Tetragonal Ir4Ni3Ag from first principles

Ir4Ni3Ag was built from Co4Ni3Ag (P-4m2; itself made from Ni by substitution) by replacing Co by Ir.

Method
The geometry is from r2SCAN (VASP, 450 eV cutoff) under symmetry constraints. Values from the machine-learned potential MACE-MPA-0 follow a separate relaxation.

Computing times, on virtual CPUs of a shared Intel Xeon server
Method | k-points | One run
r2SCAN (VASP) | 10×10×5 | not given
r2SCAN (GPAW) | 10×10×5 | 4.2 min on 8 CPUs
r2SCAN-L (VASP) | 10×10×5 | not given
MACE-MPA-0 | n/a | under 1 s on 1 CPU
One run is the wall time to compute the 8-atom cell from scratch, at fixed geometry with those k-points, plus any analysis of its bands, orbitals and charges, which differs between methods.

The properties listed below are for a state with no moment on Ni. The density of states is a broadened average over interpolated bands, and can be 20% or more from the value at the Fermi level itself.

Structure
The crystal is tetragonal (P-4m2). Its primitive cell in POSCAR format:
Ir4Ni3Ag
1.0
3.7522 0 0
0 3.7522 0
0 0 7.5574
Ir Ni Ag
4 3 1
Direct
0.5 0.5 0.5
0 0 0.5
0 0.5 0.7457
0.5 0 0.2543
0 0.5 0.2537
0.5 0 0.7463
0.5 0.5 0
0 0 0

Properties
Property | r2SCAN | MACE-MPA-0
Formation energy (eV/atom) | 0.166 | 0.153
Volume per atom (Å³) | 13.30 | 13.61
Bulk modulus (GPa) | n/a | 243
Density of states at E_F (states/eV per atom) | 1.09 | n/a

It has no band gap in r2SCAN, and the states at the Fermi level are mainly Ir d and Ni d.

Stability
At 0 K, MACE-MPA-0 finds no imaginary vibration in a supercell of 32 atoms. In r2SCAN it is unstable against its elements.